Crystal record: LaInAl (P63/mmc)

This crystal was derived from LaGaAl (P63/mmc) by replacing Ga by In.

We optimised the atoms and lattice with plane-wave PBEsol in our DFT code, keeping the symmetry. For comparison we relaxed it with the hybrid HSE06 (our DFT code).

Computing times, on virtual CPUs of a shared AMD EPYC server
Method | k-points | One run
PBEsol (our DFT code) | 10×10×4 | 23 s on 1 CPU
HSE06 (our DFT code) | 8×8×3 | 62 s on 2 CPUs
One run is the wall time to compute the 6-atom cell from scratch, at fixed geometry with those k-points, plus any analysis of its bands, orbitals and charges, which differs between methods.

The cell's proportions changed by 27% as it relaxed. The plasma energy is the unscreened one, from the bands' slopes on the Fermi surface, which was sampled on a fine grid of its own, and not on the k-mesh. It is not the plasmon's energy, which is shifted by transitions between bands. Among metals that have been measured, Drude fits to optical data mostly come within 10% of such values for simple and noble metals. They are up to about 40% lower for transition metals and their compounds, and lower still for strongly correlated ones. The mean over directions is a root mean square. The product ρλ of resistivity and mean free path follows from the Fermi surface alone, which was sampled on a fine grid of its own, and not on the k-mesh. It assumes one mean free path λ for all electrons, and gives neither ρ nor λ by itself. The smaller it is, the less resistivity a thin film's or wire's surfaces add. As a guide to real films it is rough: among metals that have been measured, fits to resistivity against thickness match it for some, and are larger for most, at times tenfold. The mean over directions is a harmonic one, and can be far from the value in any one direction: here the values in the basal plane and along c differ by a factor of up to 1.7. HSE06 tends to make a metal's bands too wide and its moments too large, so a GGA is often nearer to measurement.

The crystal is hexagonal (P63/mmc). Its primitive cell in POSCAR format:
LaInAl
1.0
4.789 0 0
-2.3945 4.1474 0
0 0 7.5943
Al In La
2 2 2
Direct
0.3333 0.6667 0.75
0.6667 0.3333 0.25
0.3333 0.6667 0.25
0.6667 0.3333 0.75
0 0 0
0 0 0.5

At 0 K, PBEsol finds an imaginary vibration in a supercell of 864 atoms, which may only come from too few k-points, though PBEsol in the program VASP finds no imaginary vibration at the zone centre.

Property | Method and value
Formation energy (eV/atom) | PBEsol gives −0.492, HSE06 gives −0.590
Volume per atom (Å³) | PBEsol gives 25.14, HSE06 gives 26.48
Drude plasma energy (mean over directions), in eV | PBEsol gives 3.90
Resistivity times mean free path, ρλ (mean over directions), in 10⁻¹⁶ Ω m² | PBEsol gives 17.1

It has no band gap in PBEsol. It has none in HSE06 either. r2SCAN in our DFT code has no result, as it relaxes the crystal to another structure.